Relaxed structures: MgCo2O3

In MgCo2O3 at 16 GPa, every Mg atom was replaced by Cu or Cd. Each began in the structure of MgCo2O3, and the atoms and the lattice relaxed at 16 GPa within its symmetry.

CuCo2O3 (P3m1), at 16 GPa, spin-polarized, relaxed in PBEsol (Quantum ESPRESSO):
{"group": "P3m1", "cell": {"a": 3.072, "c": 7.286}, "sites": [["Co", "1b", "1/3", "2/3", 0.002], ["Co", "1c", "2/3", "1/3", 0.6704], ["Cu", "1a", 0, 0, 0.3363], ["O", "1a", 0, 0, 0.0738], ["O", "1b", "1/3", "2/3", 0.7461], ["O", "1c", "2/3", "1/3", 0.4214]]}

CdCo2O3 (P3m1), at 16 GPa, spin-polarized, relaxed in PBEsol (Quantum ESPRESSO):
{"group": "P3m1", "cell": {"a": 3.146, "c": 7.815}, "sites": [["Cd", "1a", 0, 0, 0.32], ["Co", "1b", "1/3", "2/3", 0.9865], ["Co", "1c", "2/3", "1/3", 0.6977], ["O", "1a", 0, 0, 0.0424], ["O", "1b", "1/3", "2/3", 0.7428], ["O", "1c", "2/3", "1/3", 0.4606]]}
